Relaxed structures: Ti2CrRh

In Ti2CrRh, every Ti atom was replaced by Nb or Hf. Each began in the structure of Ti2CrRh, and the atoms and the lattice relaxed within its symmetry.

Hf2CrRh (P4/mmm), held on the lattice of Ti2CrRh, relaxed in PBEsol (VASP):
{"group": "P4/mmm", "cell": {"a": 3.003, "c": 6.113}, "sites": [["Cr", "1c", 0.5, 0.5, 0], ["Hf", "2g", 0, 0, 0.2399], ["Rh", "1d", 0.5, 0.5, 0.5]]}
